Crystal record: Sr4RhAu (Pmmn)

This crystal was modelled from Sr2Rh (Fm-3m) by making a 2 + 2 superlattice of Rh and Au (110) planes.

How was it computed?
VASP relaxed the cell in r2SCAN, with PBE PAW potentials (Sr_sv, Rh_pv, Au), a 450 eV cutoff, Gaussian smearing of 0.1 eV. A copy was also relaxed with PBEsol (GPAW) and the machine-learned potential PET-OMat-S.

Computing times, on virtual CPUs of a shared AMD EPYC server
Method | k-points | One run
r2SCAN (VASP) | 7×5×3 | not given
r2SCAN (GPAW) | 7×5×3 | 5.9 min on 8 CPUs
PBEsol (GPAW) | 7×5×3 | 2.8 min on 6 CPUs
MS-B86bl (VASP) | 7×5×3 | not given
PET-OMat-S | n/a | under 1 s on 1 CPU
One run is the wall time to compute the 12-atom cell from scratch, at fixed geometry with those k-points, plus any analysis of its bands, orbitals and charges, which differs between methods.

The density of states is a broadened average over interpolated bands, and can be 20% or more from the value at the Fermi level itself.

Where are the atoms?
The crystal is orthorhombic (Pmmn). Its primitive cell in extended XYZ format, in Å:
12
Lattice="5.2827 0 0 0 7.4453 0 0 0 10.5056" pbc="T T T"
Sr 2.641 1.905 10.386
Sr 2.641 1.816 5.364
Sr 0 5.627 2.747
Sr 0 5.538 7.768
Sr 2.641 5.541 10.386
Sr 2.641 5.629 5.364
Sr 0 1.818 2.747
Sr 0 1.907 7.768
Au 0 0 0.007
Au 2.641 3.723 2.619
Rh 0 0 5.235
Rh 2.641 3.723 7.897

What does the calculation predict?
Formation energy (eV/atom): r2SCAN gives −0.382, PBEsol gives −0.324, PET-OMat-S gives −0.352
Volume per atom (Å³): r2SCAN gives 34.43, PBEsol gives 33.36, PET-OMat-S gives 35.36
Density of states within 0.4 eV of E_F (states/eV per atom): r2SCAN gives 0.39, PBEsol gives 0.43

It has no band gap in r2SCAN.

What is known of its stability?
At 0 K, PET-OMat-S finds a vibration that is very soft or unstable.